Relaxed structures: Si

One point defect at a time was put into strained Si: Si vacancy (site 2 of 2); H interstitial. The perfect cell has 32 atoms. Its lattice was held, and the atoms relaxed.

Si (Cmcm), under +1% of biaxial strain in the (11-20) plane, relaxed in PBEsol (Quantum ESPRESSO):
{"group": "Cmcm", "cell": {"a": 3.81, "b": 6.714, "c": 12.731}, "sites": [["Si", "8f", 0, 0.0001, 0.593], ["Si", "8f", 0, 0.3318, 0.6561]]}

A neutral Si vacancy (site 2 of 2) in Si (Cmcm), under +1% of biaxial strain in the (11-20) plane, 32-atom cell, relaxed in PBEsol (Quantum ESPRESSO):
31
Lattice="0 0 7.6208 0 -6.7143 -3.8104 12.7313 0 -3.8104" pbc="T T T"
Si 10.418 -5.578 -5.716
Si 11.533 -6.642 -3.91
Si 1.16 -6.697 -3.826
Si 4.42 -4.491 -3.814
Si 10.906 -2.213 -3.837
Si 8.55 -2.281 -3.721
Si 10.851 -5.617 -1.905
Si 8.505 -5.497 -1.905
Si 1.206 -3.361 -1.905
Si 5.179 -3.351 -1.905
Si 7.531 -3.359 -1.905
Si 11.586 -3.376 -1.905
Si 4.386 -1.126 -1.905
Si 8.55 -2.281 -0.089
Si 1.16 -6.697 0.015
Si 2.023 -4.492 -0.006
Si 4.42 -4.491 0.004
Si 10.906 -2.213 0.026
Si 5.137 -0.033 0.043
Si 11.533 -6.642 0.099
Si 7.421 -0.341 0.551
Si 11.566 -3.486 1.905
Si 1.21 -3.381 1.905
Si 5.139 -3.294 1.905
Si 7.416 -2.665 1.905
Si 1.87 -1.121 1.905
Si 4.201 -1.125 1.905
Si 7.421 -0.341 3.26
Si 2.023 -4.492 3.816
Si 5.137 -0.033 3.767
Si 1.986 -1.125 5.716

A neutral H interstitial in Si (Cmcm), under +1% of biaxial strain in the (11-20) plane, 32-atom cell, relaxed in PBEsol (Quantum ESPRESSO):
{"group": "Fmm2", "cell": {"a": 7.621, "b": 25.463, "c": 13.429}, "sites": [["H", "4a", 0, 0, 0.0411], ["Si", "8c", 0, 0.0466, 0.5413], ["Si", "8c", 0, 0.0644, 0.0421], ["Si", "8c", 0, 0.0788, 0.3766], ["Si", "8c", 0, 0.0809, 0.8712], ["Si", "8c", 0, 0.1716, 0.3769], ["Si", "8c", 0, 0.1735, 0.8751], ["Si", "8c", 0, 0.2011, 0.2109], ["Si", "8c", 0, 0.2059, 0.7111], ["Si", "16e", 0.2413, 0.0806, 0.6289], ["Si", "16e", 0.247, 0.1731, 0.627], ["Si", "16e", 0.2491, 0.0469, 0.2925], ["Si", "16e", 0.2499, 0.2031, 0.4607]]}
